Relaxed structures: In2TaNbP4Br4

In a sheet of In2TaNbP4Br4, every Br atom was replaced by Cl or I. Each began in the structure of In2TaNbP4Br4, and the atoms and the in-plane lattice relaxed within its symmetry.

A sheet of In2TaNbP4Cl4, relaxed in PBE (GPAW):
12
Lattice="0 -7.2984 0 6.8896 3.6492 0 0 0 16.1027" pbc="T T F"
P 6.073 -1.841 6.442
P 6.073 1.841 6.442
P 2.118 0 6.584
P 2.099 -3.649 6.663
In 3.726 -1.811 7.467
In 3.726 1.811 7.467
Nb 0.069 -3.649 7.773
Ta 0.128 0 7.816
Cl 4.568 -3.649 9.321
Cl 4.572 0 9.339
Cl 0.648 -5.519 9.562
Cl 0.648 -1.78 9.562

A sheet of In2TaNbP4I4, relaxed in PBE (GPAW):
12
Lattice="0 -7.7788 0 7.0284 3.8894 0 0 0 16.2906" pbc="T T F"
P 2.139 -3.889 6.644
P 6.182 -1.962 6.581
P 2.139 0 6.572
P 6.182 1.962 6.581
In 3.698 -1.928 7.354
In 3.698 1.928 7.354
Nb 0.072 -3.889 7.726
Ta 0.11 0 7.766
I 4.57 -3.889 9.593
I 4.563 0 9.604
I 0.895 -5.841 9.827
I 0.895 -1.938 9.827

A sheet of In2TaNbP4I4, held on the lattice of In2TaNbP4Br4, relaxed in PBE (GPAW):
12
Lattice="0 -7.4648 0 6.8914 3.7324 0 0 0 16.2309" pbc="T T F"
P 2.095 -3.732 6.542
P 6.041 -1.882 6.545
P 2.098 0 6.484
P 6.041 1.882 6.545
In 3.621 -1.85 7.435
In 3.621 1.85 7.435
Nb 0.111 -3.732 7.751
Ta 0.144 0 7.783
I 4.445 -3.732 9.69
I 4.441 0 9.708
I 0.9 -5.601 9.885
I 0.9 -1.864 9.885
